Relaxed structures: Fe2Co2PtNi3

A uniaxial stress strained Fe2Co2PtNi3 along [001]. Positive strain is tensile. The atoms and the rest of the lattice relaxed, so that the only stress is the imposed one.

Fe2Co2PtNi3 (P4mm), -1% uniaxial strain along [001], spin-polarized, relaxed in PBE:
{"group": "P4mm", "cell": {"a": 3.642, "c": 7.101}, "sites": [["Co", "2c", 0, 0.5, 0.2395], ["Fe", "1a", 0, 0, 0.0043], ["Fe", "1a", 0, 0, 0.4934], ["Ni", "1b", 0.5, 0.5, 0.999], ["Ni", "2c", 0, 0.5, 0.761], ["Pt", "1b", 0.5, 0.5, 0.5022]]}

Fe2Co2PtNi3 (P4mm), -2% uniaxial strain along [001], spin-polarized, relaxed in PBE:
{"group": "P4mm", "cell": {"a": 3.656, "c": 7.029}, "sites": [["Co", "2c", 0, 0.5, 0.2392], ["Fe", "1a", 0, 0, 0.0044], ["Fe", "1a", 0, 0, 0.4933], ["Ni", "1b", 0.5, 0.5, 0.9991], ["Ni", "2c", 0, 0.5, 0.7613], ["Pt", "1b", 0.5, 0.5, 0.5021]]}

Fe2Co2PtNi3 (P4mm), -3% uniaxial strain along [001], spin-polarized, relaxed in PBE:
{"group": "P4mm", "cell": {"a": 3.672, "c": 6.958}, "sites": [["Co", "2c", 0, 0.5, 0.2389], ["Fe", "1a", 0, 0, 0.0046], ["Fe", "1a", 0, 0, 0.4931], ["Ni", "1b", 0.5, 0.5, 0.9993], ["Ni", "2c", 0, 0.5, 0.7616], ["Pt", "1b", 0.5, 0.5, 0.5021]]}

Fe2Co2PtNi3 (P4mm), -3% uniaxial strain along [001], other dimensions held, spin-polarized, relaxed in PBE:
{"group": "P4mm", "cell": {"a": 3.629, "c": 6.958}, "sites": [["Co", "2c", 0, 0.5, 0.2389], ["Fe", "1a", 0, 0, 0.0042], ["Fe", "1a", 0, 0, 0.4937], ["Ni", "1b", 0.5, 0.5, 0.9992], ["Ni", "2c", 0, 0.5, 0.7615], ["Pt", "1b", 0.5, 0.5, 0.502]]}
